SbPSe4 (P-1)

This crystal was built from SbSe2 (C2/m) by replacing 50% of the Sb by Bi in an ordered pattern, then replacing Bi by P.

Structure relaxed by HSE06+D3 in the program VASP. Also run on that structure: the hybrid PBE0 (VASP). Relaxed separately: r2SCAN+D3(BJ) (VASP).

Computing times, on virtual CPUs of a shared Intel Xeon server
Method | k-points | One run
HSE06+D3 (VASP) | 3×2×2 | 5.8 min on 6 CPUs
r2SCAN+D3(BJ) (VASP) | 5×4×3 | 4.3 min on 2 CPUs
PBE0 (VASP) | 3×2×2 | 3 min on 8 CPUs
One run is the wall time to compute the 12-atom cell from scratch, at fixed geometry with those k-points, plus any analysis of its bands, orbitals and charges, which differs between methods. Semilocal runs correct the energies, forces and stresses of HSE06+D3 (VASP) for a coarse k-mesh, and a single run's time leaves them out.

The PBE0 k-mesh misses a band edge, which was reached by a step of 0.55 eV along the r2SCAN+D3(BJ) bands. Spin-orbit coupling is left out of the properties listed below, though the crystal holds Sb. The formation energy's elemental references include orthorhombic P. HSE06+D3 (VASP): In tests on layered crystals, this functional mostly had a layer's own lattice within 1%, but put the layers 2 to 3% too far apart. PBE0 is a global hybrid on PBE. PBE0 typically makes a semiconductor's gap 0.5 eV too wide. The HSE06+D3 k-mesh is coarse, which can put its gap about 0.05 eV off.

The crystal is triclinic (P-1). Its primitive cell in extended XYZ format, in Å:
12
Lattice="1.6844 5.6247 0.1613 8.273 -0.5723 -0.3965 -1.9192 2.9982 -7.1608" pbc="T T T"
Se 7.695 5.232 -4.753
Se 3.824 5.551 -4.389
Se 0.343 2.818 -2.643
Se 4.215 2.5 -3.007
Se 6.725 0.792 -0.882
Se 1.95 0.737 -0.491
Se 1.314 7.259 -6.514
Se 6.089 7.314 -6.905
P 6.218 1.723 -5.637
P 1.82 6.328 -1.759
Sb 2.113 2.486 -4.581
Sb 5.925 5.565 -2.815

Method | Band gap (eV) | Formation energy (eV/atom) | Volume per atom (Å³) | Harmonic-mean electron mass (m_e)
HSE06+D3 | 1.74 | n/a | 29.19 | 0.475
r2SCAN+D3(BJ) | 1.14 | −0.112 | 27.86 | 0.369
PBE0 | 2.34 | n/a | n/a | n/a

In HSE06+D3 the gap is nearly direct. The machine-learned potential PET-OMAD-S+D3(BJ) has no result, as it relaxes the crystal to another structure.